Computed properties of TiRu2Sb (P4/mmm)

TiRu2Sb was modelled from HfRu2Sb (P4/mmm) by replacing Hf by Ti.

Method
Our DFT code relaxed the cell in r2SCAN, with our DFT code's soft PAW datasets, plane waves to 500 eV, Gaussian smearing of 0.1 eV. A copy was also relaxed with PBEsol (our DFT code).

Computing times, on virtual CPUs of a shared AMD EPYC server
Method | k-points | One run
r2SCAN (our DFT code) | 9×9×11 | 32 s on 1 CPU
PBEsol (our DFT code) | 9×9×11 | 21 s on 1 CPU
MN15-L (VASP) | 9×9×11 | not given
MS2 (VASP) | 9×9×11 | not given
HSE06 (our DFT code) | 7×7×9 | 38 s on 2 CPUs
PBEsol+DMFT (w2dynamics) | 16×12×12 | not given
One run is the wall time to compute the 4-atom cell from scratch, at fixed geometry with those k-points, plus any analysis of its bands, orbitals and charges, which differs between methods. DMFT's k-points and times are for primitive cells, which can have fewer atoms, and one run covers its bands and all the iterations of its loop.

The plasma energy is the unscreened one, from the bands' slopes on the Fermi surface, which was sampled on a fine grid of its own, and not on the k-mesh. It is not the plasmon's energy, which is shifted by transitions between bands. Among metals that have been measured, Drude fits to optical data mostly come within 10% of such values for simple and noble metals. They are up to about 40% lower for transition metals and their compounds, and lower still for strongly correlated ones. The mean over directions is a root mean square, and can be far from the value in any one direction: here the values in the basal plane and along c differ by a factor of up to 1.7. The product ρλ of resistivity and mean free path follows from the Fermi surface alone, which was sampled on a fine grid of its own, and not on the k-mesh. It assumes one mean free path λ for all electrons, and gives neither ρ nor λ by itself. The smaller it is, the less resistivity a thin film's or wire's surfaces add. As a guide to real films it is rough: among metals that have been measured, fits to resistivity against thickness match it for some, and are larger for most, at times tenfold. The mean over directions is a harmonic one, and can be far from the value in any one direction: here the values in the basal plane and along c differ by a factor of up to 2.7.

Structure
The crystal is tetragonal (P4/mmm). Its primitive cell in extended XYZ format, in Å:
4
Lattice="4.2662 0 0 0 4.2662 0 0 0 3.4042" pbc="T T T"
Ru 0 2.133 1.702
Ru 2.133 0 1.702
Sb 2.133 2.133 0
Ti 0 0 0

Properties
Formation energy (eV/atom): r2SCAN gives −0.422, PBEsol gives −0.386
Volume per atom (Å³): r2SCAN gives 15.49, PBEsol gives 15.25
Drude plasma energy (mean over directions), in eV: r2SCAN gives 3.69, PBEsol gives 3.78
Resistivity times mean free path, ρλ (mean over directions), in 10⁻¹⁶ Ω m²: r2SCAN gives 16.3, PBEsol gives 15.1

It has no band gap in r2SCAN, and the states at the Fermi level are mainly Ru d and Ti d. It has none in HSE06 either. Dynamical mean-field theory (PBEsol+DMFT in w2dynamics; U = 4.7 eV and J = 0.62 eV on Ru d; U = 3.7 eV and J = 0.57 eV on Ti d; a static U of 2 eV on Sb p) describes the paramagnet at 600 K. Such results depend on U and J, and some true Mott insulators stay metals. The paramagnet is a Fermi liquid. It has a mass enhancement of 1.2 and no large unscreened d moment.

Stability
At 0 K, PBEsol finds an imaginary vibration in a supercell of 144 atoms, which may only come from too few k-points, though PBEsol in the program Quantum ESPRESSO finds no imaginary vibration at the zone centre.